Relaxed structures: Si2CGe

A uniaxial stress strained Si2CGe along [001]. Positive strain is tensile. Indices refer to the conventional cell of the ordered crystal (Cmm2). The atoms and the rest of the lattice relaxed, so that the only stress is the imposed one.

Si2CGe (Cmm2), +1% uniaxial strain along [001], relaxed in r2SCAN (VASP):
{"group": "Cmm2", "cell": {"a": 6.981, "b": 14.007, "c": 4.948}, "sites": [["C", "4c", 0.25, 0.25, 0.2573], ["C", "4e", 0, 0.3641, 0.7452], ["Ge", "4d", 0.2172, 0.5, 0.251], ["Ge", "4e", 0, 0.1313, 0.7505], ["Si", "2a", 0, 0, 0.0252], ["Si", "2b", 0, 0.5, 0.8927], ["Si", "4e", 0, 0.2608, 0.0348], ["Si", "8f", 0.2198, 0.357, 0.5012]]}

Si2CGe (Cmm2), +1% uniaxial strain along [001], relaxed in PBEsol (GPAW):
{"group": "Cmm2", "cell": {"a": 6.956, "b": 14.036, "c": 4.935}, "sites": [["C", "4c", 0.25, 0.25, 0.2544], ["C", "4e", 0, 0.3626, 0.7476], ["Ge", "4d", 0.2097, 0.5, 0.2541], ["Ge", "4e", 0, 0.1308, 0.7508], ["Si", "2a", 0, 0, 0.032], ["Si", "2b", 0, 0.5, 0.8778], ["Si", "4e", 0, 0.2616, 0.0368], ["Si", "8f", 0.2179, 0.3557, 0.5007]]}

Si2CGe (Cmm2), +2% uniaxial strain along [001], relaxed in r2SCAN (VASP):
{"group": "Cmm2", "cell": {"a": 6.965, "b": 13.971, "c": 4.997}, "sites": [["C", "4c", 0.25, 0.25, 0.2577], ["C", "4e", 0, 0.3645, 0.7448], ["Ge", "4d", 0.2174, 0.5, 0.2505], ["Ge", "4e", 0, 0.1316, 0.7508], ["Si", "2a", 0, 0, 0.024], ["Si", "2b", 0, 0.5, 0.8937], ["Si", "4e", 0, 0.2609, 0.0351], ["Si", "8f", 0.2199, 0.3571, 0.5012]]}

Si2CGe (Cmm2), +2% uniaxial strain along [001], relaxed in PBEsol (GPAW):
{"group": "Cmm2", "cell": {"a": 6.941, "b": 13.992, "c": 4.984}, "sites": [["C", "4c", 0.25, 0.25, 0.2547], ["C", "4e", 0, 0.3631, 0.7472], ["Ge", "4d", 0.2104, 0.5, 0.2536], ["Ge", "4e", 0, 0.1312, 0.7511], ["Si", "2a", 0, 0, 0.03], ["Si", "2b", 0, 0.5, 0.8799], ["Si", "4e", 0, 0.2618, 0.0372], ["Si", "8f", 0.2181, 0.3558, 0.5007]]}

Si2CGe (Cmm2), +3% uniaxial strain along [001], relaxed in r2SCAN (VASP):
{"group": "Cmm2", "cell": {"a": 6.949, "b": 13.938, "c": 5.046}, "sites": [["C", "4c", 0.25, 0.25, 0.2581], ["C", "4e", 0, 0.3648, 0.7444], ["Ge", "4d", 0.2176, 0.5, 0.25], ["Ge", "4e", 0, 0.1319, 0.7511], ["Si", "2a", 0, 0, 0.0227], ["Si", "2b", 0, 0.5, 0.8945], ["Si", "4e", 0, 0.261, 0.0356], ["Si", "8f", 0.22, 0.3572, 0.5011]]}

Si2CGe (Cmm2), +3% uniaxial strain along [001], relaxed in PBEsol (GPAW):
{"group": "Cmm2", "cell": {"a": 6.923, "b": 13.954, "c": 5.033}, "sites": [["C", "4c", 0.25, 0.25, 0.255], ["C", "4e", 0, 0.3635, 0.7468], ["Ge", "4d", 0.2109, 0.5, 0.2533], ["Ge", "4e", 0, 0.1317, 0.7513], ["Si", "2a", 0, 0, 0.0277], ["Si", "2b", 0, 0.5, 0.8816], ["Si", "4e", 0, 0.262, 0.0377], ["Si", "8f", 0.2182, 0.3559, 0.5006]]}

Si2CGe (Cmm2), +3% uniaxial strain along [001], other dimensions held, relaxed in r2SCAN (VASP):
{"group": "Cmm2", "cell": {"a": 6.996, "b": 14.046, "c": 5.046}, "sites": [["C", "4c", 0.25, 0.25, 0.259], ["C", "4e", 0, 0.3649, 0.7439], ["Ge", "4d", 0.2186, 0.5, 0.2498], ["Ge", "4e", 0, 0.1319, 0.7511], ["Si", "2a", 0, 0, 0.0219], ["Si", "2b", 0, 0.5, 0.8958], ["Si", "4e", 0, 0.2608, 0.0352], ["Si", "8f", 0.2202, 0.3572, 0.5011]]}

Si2CGe (Cmm2), +3% uniaxial strain along [001], other dimensions held, relaxed in PBEsol (GPAW):
{"group": "Cmm2", "cell": {"a": 6.968, "b": 14.087, "c": 5.033}, "sites": [["C", "4c", 0.25, 0.25, 0.256], ["C", "4e", 0, 0.3635, 0.7463], ["Ge", "4d", 0.2121, 0.5, 0.2532], ["Ge", "4e", 0, 0.1318, 0.7515], ["Si", "2a", 0, 0, 0.0265], ["Si", "2b", 0, 0.5, 0.8831], ["Si", "4e", 0, 0.2618, 0.0372], ["Si", "8f", 0.2184, 0.356, 0.5005]]}
